Relaxed structures: Li6ZnO4

One point defect at a time was put into Li6ZnO4: Zn-on-Li antisite (site 2 of 2); O vacancy; H interstitial. The perfect cell has 44 atoms. Its lattice was held, and the atoms relaxed.

A neutral Zn-on-Li antisite (site 2 of 2) in Li6ZnO4 (P42/nmc), 44-atom cell, spin-polarized, relaxed in PBE (VASP):
44
Lattice="-6.5687 0 -4.6793 6.5687 0 -4.6793 0 -6.5687 -4.6793" pbc="T T T"
O 1.728 -6.568 -12.723
Li -3.29 -6.562 -11.482
O 0.009 -4.836 -10.695
O -3.276 -5.01 -10.387
O 3.177 -5.123 -10.265
Li 0.084 -3.281 -9.603
Li -1.409 -5.15 -9.428
Li -1.384 -1.416 -9.376
Li 1.416 -5.185 -9.341
Li 5.15 -5.16 -9.289
Zn -3.293 -3.289 -9.333
Li -3.291 -6.534 -9.148
O -1.446 -3.177 -8.453
O 1.576 -3.279 -8.333
O -1.732 -0.009 -8.023
Li 0.051 -3.234 -7.238
Li -4.753 -4.723 -7.022
Li 1.887 -4.708 -7.037
Li 4.705 -4.705 -7.019
Zn -1.987 -4.582 -7.019
Li -4.7 -1.868 -7.019
Li 1.869 -1.869 -7.019
Li 4.708 -1.887 -7.001
Li -1.846 -1.816 -7.016
Zn 0.007 -0.007 -7.019
Li 3.234 -0.051 -6.8
O 0.002 -4.838 -5.995
O -0.001 -1.728 -5.994
O 3.279 -1.576 -5.705
O -3.287 -1.511 -5.674
Li -0.034 -3.278 -4.89
Li 1.441 -5.119 -4.672
Zn -3.28 -3.276 -4.705
Li -5.119 -1.411 -4.684
Li -1.45 -1.441 -4.686
Li 1.411 -1.45 -4.674
Li 3.281 -0.084 -4.436
O -1.559 -3.293 -3.651
O 1.511 -3.282 -3.684
O -1.731 -0.002 -3.364
O 1.737 -0.024 -3.344
Li -0.006 -3.279 -2.556
Zn 0.018 -0.018 -2.34
O 0.024 -1.737 -1.336

A neutral O vacancy in Li6ZnO4 (P42/nmc), 44-atom cell, relaxed in PBE (VASP):
43
Lattice="-6.5687 0 -4.6793 6.5687 0 -4.6793 0 -6.5687 -4.6793" pbc="T T T"
O -0.001 -4.844 -10.688
O -3.323 -5.026 -10.351
O 3.277 -5.015 -10.371
Li -0.037 -3.311 -9.575
Li -1.418 -5.163 -9.361
Li 1.397 -5.178 -9.376
Li 1.405 -1.555 -9.404
Li 5.164 -5.155 -9.336
Zn -3.271 -3.276 -9.332
Zn 3.298 -3.292 -9.332
Li -1.404 -1.414 -9.336
O -1.554 -3.274 -8.335
O 1.541 -3.31 -8.348
O -1.731 0 -8.015
Zn 0.294 0 -7.287
Li -0.023 -3.276 -7.237
Li 1.84 -4.754 -7.054
Li -4.728 -1.815 -7.054
Li 4.795 -4.812 -7.005
Li -1.872 -4.683 -7.01
Li 4.696 -1.886 -7.01
Li -1.774 -1.757 -7.005
Li -4.724 -4.541 -6.91
Li 1.845 -2.028 -6.91
Li -3.292 0 -6.808
Li 3.309 0 -6.74
O -0.021 -4.816 -6.022
O -0.001 -1.725 -6.008
O 3.277 -1.554 -5.691
O -3.323 -1.542 -5.672
Li -0.037 -3.257 -4.896
Li 1.405 -5.013 -4.724
Li -1.418 -1.405 -4.681
Li 1.397 -1.39 -4.697
Li -3.28 0 -4.503
Li 3.287 0 -4.444
O -1.554 -3.295 -3.656
O 1.541 -3.258 -3.668
O -1.786 0 -3.344
O 1.713 0 -3.347
Li -0.023 -3.293 -2.557
Zn -0.031 0 -2.315
O -0.021 -1.753 -1.343

A neutral H interstitial in Li6ZnO4 (P42/nmc), 44-atom cell, spin-polarized, relaxed in PBE (VASP):
45
Lattice="-6.5687 0 -4.6793 6.5687 0 -4.6793 0 -6.5687 -4.6793" pbc="T T T"
O 1.703 -6.562 -12.761
Zn -0.01 -6.532 -11.718
Li 3.254 -6.532 -11.55
O -0.023 -4.826 -10.684
O -3.353 -5.049 -10.473
O 3.27 -5.03 -10.395
Li 0.096 -3.284 -9.569
Li 1.437 -5.166 -9.425
Li -1.432 -5.132 -9.384
Li 5.092 -5.162 -9.34
Li -3.313 -6.522 -9.197
H -2.265 -3.284 -8.28
O 1.578 -3.284 -8.336
O -1.243 -3.284 -8.218
O -1.751 -6.548 -8.061
O -1.751 -0.021 -8.061
Li 1.845 -4.791 -7.111
Li -4.688 -4.661 -7.102
Li 0.149 -3.284 -7.093
Li -4.688 -1.908 -7.102
Li 1.845 -1.777 -7.111
Li -1.775 -4.793 -6.957
Li 4.654 -4.711 -7.041
Li 4.654 -1.858 -7.041
Li -1.775 -1.775 -6.957
Li -3.315 -0.037 -6.871
O -0.046 -4.877 -5.986
O -0.046 -1.692 -5.986
O 3.216 -1.52 -5.794
O -3.299 -1.539 -5.716
Li -0.129 -3.284 -4.872
Zn 2.969 -3.284 -4.899
Li 1.312 -5.18 -4.698
Zn -3.304 -3.284 -4.718
Li -5.132 -1.403 -4.746
Li -1.477 -1.407 -4.661
Li 1.312 -1.389 -4.698
Li 5.137 -1.437 -4.705
Li 3.256 -0.047 -4.517
O -1.618 -3.284 -3.657
O 1.347 -3.284 -3.723
O 1.703 -0.007 -3.402
Li -0.08 -3.284 -2.535
Zn -0.01 -0.037 -2.36
O -0.023 -1.743 -1.326
